Relaxed structures: GeSiO4

In GeSiO4 at 6 GPa, every Ge atom was replaced by C, Ti or Sn. Each began in the structure of GeSiO4, and the atoms and the lattice relaxed at 6 GPa within its symmetry.

CSiO4 (Fmmm), at 6 GPa, relaxed in PBE (GPAW):
{"group": "Fmmm", "cell": {"a": 4.775, "b": 11.283, "c": 12.167}, "sites": [["C", "8h", 0, 0.1844, 0], ["O", "8d", 0.25, 0, 0.25], ["O", "8e", 0.25, 0.25, 0], ["O", "16m", 0, 0.1208, 0.0947], ["Si", "8i", 0, 0, 0.1651]]}

TiSiO4 (Fmmm), at 6 GPa, relaxed in PBE (GPAW) (doubtful):
{"group": "Fmmm", "cell": {"a": 5.458, "b": 12.987, "c": 13.846}, "sites": [["O", "8d", 0.25, 0, 0.25], ["O", "8e", 0.25, 0.25, 0], ["O", "16m", 0, 0.1154, 0.0977], ["Si", "8h", 0, 0.184, 0], ["Ti", "8i", 0, 0, 0.1686]]}

SnSiO4 (Fmmm), at 6 GPa, relaxed in PBE (GPAW) (doubtful):
{"group": "Fmmm", "cell": {"a": 5.537, "b": 13.082, "c": 14.593}, "sites": [["O", "8d", 0.25, 0, 0.25], ["O", "8e", 0.25, 0.25, 0], ["O", "16m", 0, 0.1228, 0.095], ["Si", "8h", 0, 0.1861, 0], ["Sn", "8i", 0, 0, 0.1641]]}
